Relaxed structures: W3MoSe8

Biaxial strain was applied to W3MoSe8 in the (010) plane. Positive strain is tensile. Indices refer to the conventional cell of the ordered crystal (Pmm2). On the hexagonal axes of the simpler crystal in which Mo and W aren't told apart, (010) is of the type {0001}. The atoms and the rest of the lattice relaxed, so that the only stress is the imposed one.

W3MoSe8 (Pmm2), +3% biaxial strain in the (010) plane, relaxed in PBE+D3(BJ) (VASP):
{"group": "Pmm2", "cell": {"a": 3.379, "b": 12.629, "c": 5.853}, "sites": [["Mo", "1c", 0.5, 0, 0.1678], ["Se", "2g", 0, 0.1304, 0.3334], ["Se", "2g", 0, 0.3693, 0.6666], ["Se", "2h", 0.5, 0.1302, 0.8333], ["Se", "2h", 0.5, 0.3693, 0.1667], ["W", "1a", 0, 0, 0.6655], ["W", "1b", 0, 0.5, 0.3333], ["W", "1d", 0.5, 0.5, 0.8334]]}

W3MoSe8 (Pmm2), +4.5% biaxial strain in the (010) plane, relaxed in PBE+D3(BJ) (VASP):
{"group": "Pmm2", "cell": {"a": 3.428, "b": 12.562, "c": 5.938}, "sites": [["Mo", "1c", 0.5, 0, 0.1678], ["Se", "2g", 0, 0.1298, 0.3336], ["Se", "2g", 0, 0.37, 0.6667], ["Se", "2h", 0.5, 0.1296, 0.8329], ["Se", "2h", 0.5, 0.3699, 0.1668], ["W", "1a", 0, 0, 0.6653], ["W", "1b", 0, 0.5, 0.3334], ["W", "1d", 0.5, 0.5, 0.8334]]}

W3MoSe8 (Pmm2), +4.5% biaxial strain in the (010) plane, other dimensions held, relaxed in PBE+D3(BJ) (VASP):
{"group": "Pmm2", "cell": {"a": 3.428, "b": 12.773, "c": 5.938}, "sites": [["Mo", "1c", 0.5, 0, 0.1677], ["Se", "2g", 0, 0.1279, 0.3336], ["Se", "2g", 0, 0.3719, 0.6667], ["Se", "2h", 0.5, 0.1277, 0.8329], ["Se", "2h", 0.5, 0.3719, 0.1668], ["W", "1a", 0, 0, 0.6653], ["W", "1b", 0, 0.5, 0.3334], ["W", "1d", 0.5, 0.5, 0.8335]]}
